Relaxed structures: GeSiO4

A uniaxial stress strained GeSiO4 along [010]. Positive strain is tensile. Indices refer to the conventional cell of the ordered crystal (P21/c). On the tetragonal axes of the simpler crystal in which Si and Ge aren't told apart, [010] is of the type <100>. The atoms and the rest of the lattice relaxed, so that the only stress is the imposed one.

GeSiO4 (P21/c), -0.5% uniaxial strain along [010], relaxed in PBEsol (Quantum ESPRESSO):
{"group": "P2_1/c", "cell": {"a": 5.13, "b": 4.301, "c": 5.129, "beta": 114.11}, "sites": [["Ge", "2a", 0, 0, 0], ["O", "4e", 0.1641, 0.683, 0.8602], ["O", "4e", 0.3579, 0.2039, 0.1662], ["Si", "2d", 0.5, 0, 0.5]]}

GeSiO4 (P21/c), +0.5% uniaxial strain along [010], relaxed in PBEsol (Quantum ESPRESSO):
{"group": "P2_1/c", "cell": {"a": 5.111, "b": 4.344, "c": 5.11, "beta": 113.97}, "sites": [["Ge", "2a", 0, 0, 0], ["O", "4e", 0.1627, 0.68, 0.8616], ["O", "4e", 0.3592, 0.2009, 0.1651], ["Si", "2d", 0.5, 0, 0.5]]}

GeSiO4 (P21/c), +1% uniaxial strain along [010], relaxed in PBEsol (Quantum ESPRESSO):
{"group": "P2_1/c", "cell": {"a": 5.102, "b": 4.365, "c": 5.101, "beta": 113.9}, "sites": [["Ge", "2a", 0, 0, 0], ["O", "4e", 0.162, 0.6784, 0.8624], ["O", "4e", 0.3598, 0.1993, 0.1645], ["Si", "2d", 0.5, 0, 0.5]]}

GeSiO4 (P21/c), +1% uniaxial strain along [010], other dimensions held, relaxed in PBEsol (Quantum ESPRESSO):
{"group": "P2_1/c", "cell": {"a": 5.12, "b": 4.365, "c": 5.119, "beta": 114.04}, "sites": [["Ge", "2a", 0, 0, 0], ["O", "4e", 0.1627, 0.6793, 0.8617], ["O", "4e", 0.3592, 0.2, 0.1651], ["Si", "2d", 0.5, 0, 0.5]]}
